Tetragonal CaNiAs from first principles

The starting structure is that of CaPtAs (I41md), with Pt replaced by Ni.

VASP relaxed the atoms and the lattice in PBE, with PBE PAW potentials (Ca_pv, Ni_pv, As), a 520 eV cutoff, Gaussian smearing of 0.1 eV and 6×6×6 k-points along the computed cell's own vectors. The spins are collinear and spin–orbit coupling is left out, so no moment has an orbital part. An atom's moment is the part within a sphere round it, so the atoms' moments needn't add up to the cell's.

Computing times, on virtual CPUs of a shared Intel Xeon server
Method | k-points | Work | Runs | Total CPU time
PBE (VASP) | 6×6×6 | 1 cell of 18 atoms, relaxed | 5 | 6.3 h
A total includes any relaxation, mostly from another method's geometry, and further runs for band edges, spin states, other properties or references, whose cells and meshes can differ.

The PBE formation energy is against the pure elements, each relaxed by the same method, and has no fitted corrections. In a test on known compounds, such values lay typically 0.05 eV per atom from measured enthalpies, and over 0.18 in one case of ten. It doesn't show whether the crystal is stable against other compounds.

The crystal is tetragonal, I41md (No. 109), with a = 4.091 Å, c = 41.732 Å. These and the sites are of the conventional cell, and the computed one has 18 atoms.

Element | Site | Position | Spin moment in PBE (μB)
Ca | 4a | 0, 0, 0.7495 | 0.00
Ca | 4a | 0, 0, 0.9160 | 0.00
Ca | 4a | 0, 0, 0.5829 | 0.00
Ni | 4a | 0, 0, 0.3880 | 0.00
Ni | 4a | 0, 0, 0.2216 | 0.00
Ni | 4a | 0, 0, 0.0545 | 0.00
As | 4a | 0, 0, 0.4439 | 0.00
As | 4a | 0, 0, 0.2773 | 0.00
As | 4a | 0, 0, 0.1103 | 0.00

Property | Method and value
Net spin moment of the 18-atom cell | PBE gives 0.00 μB
Formation energy | PBE gives −0.821 eV/atom
Volume | PBE gives 19.40 Å³ per atom

In PBE the state given has no atom with a moment of 0.1 μB or more, and no gap or one of under 0.1 eV. Its spins started with sizes of 1.5 μB on Ni. The crystal was first relaxed from a start with parallel spins, and two other patterns of signs were then tried at that geometry. Both ended with much the same moments as the first. An order that wasn't tried may lie lower. The relaxation kept the symmetry of the atoms and their starting spins. Any distortions of under 0.02 Å were then averaged out.